Relaxed structures: GeSi3

In GeSi3, a fraction x of the Ge atoms was replaced by C. Every composition used one cell of 8 atoms with 2 of these sites, and the atoms and the lattice relaxed.

GeSi3 (P2/m), relaxed in TPSS (VASP):
{"group": "P2/m", "cell": {"a": 6.421, "b": 3.888, "c": 6.726, "beta": 90.02}, "sites": [["Ge", "2m", 0.0662, 0, 0.6717], ["Si", "2m", 0.4447, 0, 0.6679], ["Si", "2n", 0.0655, 0.5, 0.1617], ["Si", "2n", 0.4352, 0.5, 0.1654]]}

GeCSi6 (Pm), relaxed in r2SCAN (our DFT code):
{"group": "Pm", "cell": {"a": 6.069, "b": 3.639, "c": 6.396, "beta": 90.46}, "sites": [["C", "1a", 0.9363, 0, 0.6746], ["Ge", "1a", 0.0494, 0, 0.3715], ["Si", "1a", 0.44, 0, 0.3476], ["Si", "1a", 0.6161, 0, 0.6683], ["Si", "1b", 0.043, 0.5, 0.8009], ["Si", "1b", 0.4384, 0.5, 0.8153], ["Si", "1b", 0.5469, 0.5, 0.1598], ["Si", "1b", 0.9298, 0.5, 0.1619]]}

GeCSi6 (Pm), relaxed in optPBE-vdW (VASP):
{"group": "Pm", "cell": {"a": 6.115, "b": 3.673, "c": 6.457, "beta": 90.43}, "sites": [["C", "1a", 0.9355, 0, 0.6753], ["Ge", "1a", 0.0498, 0, 0.3713], ["Si", "1a", 0.4414, 0, 0.3473], ["Si", "1a", 0.6152, 0, 0.6683], ["Si", "1b", 0.0434, 0.5, 0.8014], ["Si", "1b", 0.4389, 0.5, 0.8156], ["Si", "1b", 0.5466, 0.5, 0.1595], ["Si", "1b", 0.9293, 0.5, 0.1612]]}

GeCSi6 (Pm), relaxed in TPSS (VASP):
{"group": "Pm", "cell": {"a": 6.077, "b": 3.644, "c": 6.421, "beta": 90.53}, "sites": [["C", "1a", 0.9359, 0, 0.6783], ["Ge", "1a", 0.0501, 0, 0.3723], ["Si", "1a", 0.4427, 0, 0.3479], ["Si", "1a", 0.6165, 0, 0.669], ["Si", "1b", 0.0426, 0.5, 0.8009], ["Si", "1b", 0.4374, 0.5, 0.8139], ["Si", "1b", 0.5457, 0.5, 0.158], ["Si", "1b", 0.9289, 0.5, 0.1598]]}

GeCSi6 (Pm), relaxed in HSE06 (our DFT code):
{"group": "Pm", "cell": {"a": 6.059, "b": 3.633, "c": 6.389, "beta": 90.51}, "sites": [["C", "1a", 0.9368, 0, 0.6749], ["Ge", "1a", 0.0488, 0, 0.3725], ["Si", "1a", 0.4403, 0, 0.3474], ["Si", "1a", 0.6169, 0, 0.6682], ["Si", "1b", 0.0429, 0.5, 0.8008], ["Si", "1b", 0.4387, 0.5, 0.8146], ["Si", "1b", 0.546, 0.5, 0.1595], ["Si", "1b", 0.9296, 0.5, 0.1622]]}

GeCSi6 (Pm), relaxed in HISS (our DFT code):
{"group": "Pm", "cell": {"a": 6.038, "b": 3.618, "c": 6.364, "beta": 90.49}, "sites": [["C", "1a", 0.9366, 0, 0.674], ["Ge", "1a", 0.0487, 0, 0.3722], ["Si", "1a", 0.4397, 0, 0.3471], ["Si", "1a", 0.6166, 0, 0.6679], ["Si", "1b", 0.0431, 0.5, 0.8008], ["Si", "1b", 0.4391, 0.5, 0.8152], ["Si", "1b", 0.5464, 0.5, 0.16], ["Si", "1b", 0.9298, 0.5, 0.1628]]}

GeCSi6 (Pm), relaxed in LDA (CP2K):
{"group": "Pm", "cell": {"a": 6.004, "b": 3.59, "c": 6.327, "beta": 90.5}, "sites": [["C", "1a", 0.9373, 0, 0.6747], ["Ge", "1a", 0.0494, 0, 0.3728], ["Si", "1a", 0.4396, 0, 0.349], ["Si", "1a", 0.6178, 0, 0.6689], ["Si", "1b", 0.0423, 0.5, 0.7997], ["Si", "1b", 0.4373, 0.5, 0.8143], ["Si", "1b", 0.5463, 0.5, 0.159], ["Si", "1b", 0.9301, 0.5, 0.1615]]}

CSi3 (P2/m), relaxed in r2SCAN (our DFT code):
{"group": "P2/m", "cell": {"a": 5.825, "b": 3.401, "c": 6.061, "beta": 91.63}, "sites": [["C", "2m", 0.045, 0, 0.3739], ["Si", "2m", 0.375, 0, 0.3521], ["Si", "2n", 0.0502, 0.5, 0.7912], ["Si", "2n", 0.4529, 0.5, 0.8203]]}

CSi3 (P2/m), relaxed in PBEsol (our DFT code):
{"group": "P2/m", "cell": {"a": 5.844, "b": 3.343, "c": 6.033, "beta": 91.93}, "sites": [["C", "2m", 0.0435, 0, 0.3766], ["Si", "2m", 0.3701, 0, 0.3552], ["Si", "2n", 0.0472, 0.5, 0.7925], ["Si", "2n", 0.4494, 0.5, 0.8197]]}

CSi3 (P2/m), relaxed in optPBE-vdW (VASP):
{"group": "P2/m", "cell": {"a": 5.852, "b": 3.442, "c": 6.121, "beta": 91.49}, "sites": [["C", "2m", 0.045, 0, 0.3748], ["Si", "2m", 0.376, 0, 0.3518], ["Si", "2n", 0.0512, 0.5, 0.7907], ["Si", "2n", 0.4546, 0.5, 0.8206]]}

CSi3 (P2/m), relaxed in HSE06 (our DFT code):
{"group": "P2/m", "cell": {"a": 5.808, "b": 3.4, "c": 6.041, "beta": 91.68}, "sites": [["C", "2m", 0.0442, 0, 0.3747], ["Si", "2m", 0.374, 0, 0.3522], ["Si", "2n", 0.0504, 0.5, 0.79], ["Si", "2n", 0.4542, 0.5, 0.8198]]}

CSi3 (P2/m), relaxed in HISS (our DFT code):
{"group": "P2/m", "cell": {"a": 5.777, "b": 3.401, "c": 6.023, "beta": 91.62}, "sites": [["C", "2m", 0.0445, 0, 0.3741], ["Si", "2m", 0.3751, 0, 0.3513], ["Si", "2n", 0.0513, 0.5, 0.7895], ["Si", "2n", 0.4558, 0.5, 0.8197]]}

CSi3 (P2/m), relaxed in LDA (CP2K):
{"group": "P2/m", "cell": {"a": 5.777, "b": 3.337, "c": 6.001, "beta": 91.78}, "sites": [["C", "2m", 0.0442, 0, 0.3764], ["Si", "2m", 0.3725, 0, 0.3539], ["Si", "2n", 0.0484, 0.5, 0.7917], ["Si", "2n", 0.4514, 0.5, 0.8201]]}
